Computed properties of CoWS2Se2 (P-3m1)

This crystal was modelled from SnMoS2Se2 (P-3m1; itself made from SnSe2 by substitution) by replacing Mo by W, then replacing Sn by Pb, then replacing Pb by Co.

Method
r2SCAN+rVV10: meta-GGA DFT (VASP), gave the structure
RPA@r2SCAN: random-phase approximation (VASP), at the r2SCAN+rVV10 geometry

Computing times, on virtual CPUs of a shared AMD EPYC server
Method | k-points | One run
r2SCAN+rVV10 (VASP) | 13×13×4 | not given
TM (VASP) | 13×13×4 | not given
RPA@r2SCAN (VASP) | n/a | not given
PBEsol+DMFT (w2dynamics) | 14×14×4 | 9.8 min on 8 CPUs
One run is the wall time to compute the 6-atom cell from scratch, at fixed geometry with those k-points, plus any analysis of its bands, orbitals and charges, which differs between methods. The RPA's time for a cell covers about twenty starts of its program, on the primitive cell and several k-meshes, which count as one run. DMFT's k-points and times are for primitive cells, which can have fewer atoms, and one run covers its bands and all the iterations of its loop.

A machine-learned potential finds that this structure, once disturbed, distorts and gains at least 60 meV per atom. The properties listed below are for a state with no moment on Co. The formation energy's elemental references include the S8 molecule. The RPA's numerical error is about 5 meV per atom in a crystal with a clear gap and 15 in one without, or at times three times that, so it doesn't resolve smaller differences. Its formation energies count from magnetic elements whose own energies can be 0.1 to 0.2 eV per atom off. The density of states is a broadened average over interpolated bands, and can be 20% or more from the value at the Fermi level itself.

Structure
The crystal is trigonal (P-3m1). Its primitive cell in JSON:
{"lattice_angstrom": [[3.3236, 0.0, 0.0], [-1.6618, 2.8783, 0.0], [0.0, 0.0, 10.9936]], "species": ["S", "S", "Se", "Se", "W", "Co"], "fractional": [[0.3333, 0.6667, 0.105], [0.6667, 0.3333, 0.895], [0.6667, 0.3333, 0.3479], [0.3333, 0.6667, 0.6521], [0.0, 0.0, 0.5], [0.0, 0.0, 0.0]]}

Properties
Property | r2SCAN+rVV10 | RPA@r2SCAN
Formation energy (eV/atom) | −0.386 | −0.356
Volume per atom (Å³) | 17.53 | n/a
Density of states at E_F (states/eV per atom) | 0.68 | n/a

It has no band gap in r2SCAN+rVV10, and the states at the Fermi level are mainly Co d, S p and W d. Dynamical mean-field theory (PBEsol+DMFT in w2dynamics; U = 7.3 eV and J = 0.88 eV on Co d; a static U of 3 eV on S p and 3 eV on Se p) describes the paramagnet at 600 K. Such results depend on U and J, and some true Mott insulators stay metals. The paramagnet is a Fermi liquid. It has a mass enhancement of 1.1 and no large unscreened d moment.